Relaxed structures: BeZnO2

The amount of Ga in strained BeZnO2 was varied, by putting it in place of one Zn atom in cells of 32 and 16 atoms. In each cell the atoms and the lattice normal to the strained plane relaxed.

BeZnO2 (Pmn21), under -2% of biaxial strain in the (001) plane (on the ordered crystal's own axes), relaxed in PBE (VASP):
{"group": "Pmn2_1", "cell": {"a": 2.878, "b": 5.294, "c": 4.803}, "sites": [["Be", "2a", 0, 0.4185, 0.3053], ["O", "2a", 0, 0.1259, 0.2218], ["O", "2a", 0, 0.455, 0.6619], ["Zn", "2a", 0, 0.1101, 0.811]]}

Ga substituting for Zn in BeZnO2 (Pmn21), under -2% of biaxial strain in the (001) plane (on the ordered crystal's own axes), 12.5% Ga, relaxed in PBE (VASP):
32
Lattice="0 5.2937 4.8407 0 -5.2946 4.8416 5.7567 -0.0005 4.8411" pbc="T T T"
O 0 0.655 1.097
O 0 -2.874 3.172
O 0 2.346 3.218
O 1.411 -0.625 3.514
Be 1.43 -2.223 3.894
Ga 0 0.549 3.926
Zn 2.919 0.603 3.949
O 1.432 -2.425 5.604
O 1.443 2.876 5.612
O 0 0.672 5.823
O 2.862 0.666 5.933
Be 0 -3.086 6.282
Be 2.881 -3.077 6.318
Zn 4.298 -0.586 6.336
Be 0 2.236 6.299
Be 2.876 2.217 6.317
Zn 1.458 4.708 6.335
Zn 1.435 -0.597 6.379
O 2.895 -2.853 8.035
O 2.861 2.441 8.035
O 1.43 -0.68 8.347
O 4.327 4.614 8.346
O 4.346 -0.625 8.355
Be 4.326 -2.224 8.735
Be 1.473 -2.218 8.757
Zn 0 0.586 8.796
Zn 2.838 0.602 8.79
Be 4.283 3.076 8.756
O 4.325 -2.425 10.445
O 4.313 2.876 10.453
O 2.895 0.666 10.774
Zn 4.322 -0.598 11.22

Ga substituting for Zn in BeZnO2 (Pmn21), under -2% of biaxial strain in the (001) plane (on the ordered crystal's own axes), 25% Ga, relaxed in PBE (VASP):
16
Lattice="-2.8783 0.016 -4.8708 2.8783 0.016 -4.8708 2.8783 -5.2942 0.0176" pbc="T T T"
O 1.442 -2.398 -8.976
O 2.878 -4.616 -8.6
O 0 -2.84 -6.549
O 2.878 -2.836 -6.531
O -1.419 -0.628 -6.192
O 1.419 -0.628 -6.192
Ga 2.878 -4.703 -5.768
Be 1.419 -2.206 -5.812
O 1.436 -2.414 -4.105
O 2.878 -4.621 -3.834
Be 0 -3.068 -3.398
Be 2.878 -3.056 -3.395
Zn -1.428 -0.589 -3.325
Zn 1.428 -0.589 -3.325
Zn 2.878 -4.68 -0.85
Be 1.459 -2.222 -0.941
